Crystal record: LaRhNiP2 (I-4m2)

The starting structure is a calculated one from the Alexandria database (agm005021602).

Our DFT code relaxed the cell in PBEsol, with our DFT code's soft PAW datasets, plane waves to 420 eV, Gaussian smearing of 0.1 eV. A copy was also relaxed with the hybrid HSE06 (our DFT code).

Computing times, on virtual CPUs of a shared AMD EPYC server
Method | k-points | One run
PBEsol (our DFT code) | 10×10×10 | 71 s on 1 CPU
r2SCAN (our DFT code) | 10×10×10 | 56 s on 1 CPU
r2SCAN-L (VASP) | 10×10×10 | not given
HSE06 (our DFT code) | 8×8×8 | 61 s on 4 CPUs
PBEsol+DMFT (w2dynamics) | 12×12×12 | not given
One run is the wall time to compute the 5-atom cell from scratch, at fixed geometry with those k-points, plus any analysis of its bands, orbitals and charges, which differs between methods. DMFT's k-points and times are for primitive cells, which can have fewer atoms, and one run covers its bands and all the iterations of its loop.

The properties listed below are for a state with no moment on Ni. The formation energy's elemental references include orthorhombic P. The plasma energy is the unscreened one, from the bands' slopes on the Fermi surface, which was sampled on a fine grid of its own, and not on the k-mesh. It is not the plasmon's energy, which is shifted by transitions between bands. Among metals that have been measured, Drude fits to optical data mostly come within 10% of such values for simple and noble metals. They are up to about 40% lower for transition metals and their compounds, and lower still for strongly correlated ones. The mean over directions is a root mean square, and can be far from the value in any one direction: here the values in the basal plane and along c differ by a factor of up to 1.6. The resistivity is only the part that phonons cause in a perfect, ordered crystal, by the Boltzmann equation with harmonic phonons and no thermal expansion. In tests, half of 74 compounds measured 1.1 to 2 times r2SCAN's value, or 1.2 to 2.1 times PBEsol's, in part from their defects. A quarter measured more, carbides often several times as much, and a few about a third less than was computed. The mean over directions is the inverse of the mean conductivity, and is near a polycrystal's value. HSE06 tends to make a metal's bands too wide and its moments too large, so a GGA is often nearer to measurement.

Formation energy (eV/atom): PBEsol gives −1.075, HSE06 gives −1.140
Volume per atom (Å³): PBEsol gives 15.70, HSE06 gives 15.89
Resistivity from phonons at 300 K (mean over directions), in μΩ cm: PBEsol gives 53.7
Drude plasma energy (mean over directions), in eV: PBEsol gives 3.89

It has no band gap in PBEsol, and the states at the Fermi level are mainly Ni d and Rh d. It has none in HSE06 either. Dynamical mean-field theory (PBEsol+DMFT in w2dynamics; U = 8.5 eV and J = 0.93 eV on Ni d; U = 4.5 eV and J = 0.67 eV on Rh d; a static U of 2 eV on P p; no 4f states) describes the paramagnet at 600 K. Such results depend on U and J, and some true Mott insulators stay metals. The paramagnet is a Fermi liquid. It has a mass enhancement of 1.2 and no large unscreened d moment.

At 0 K, PBEsol finds no imaginary vibration in a supercell of 320 atoms, though r2SCAN in our DFT code finds an imaginary vibration in a supercell of 320 atoms, which may only come from too few k-points.

The crystal is tetragonal (I-4m2). Its primitive cell in POSCAR format:
LaRhNiP2
1.0
-4.0236 0 0
0 4.0236 0
2.0118 -2.0118 -4.8487
P Ni Rh La
2 1 1 1
Direct
0.6238 0.6238 0.2477
0.3762 0.3762 0.7523
0.25 0.75 0.5
0.75 0.25 0.5
0 0 0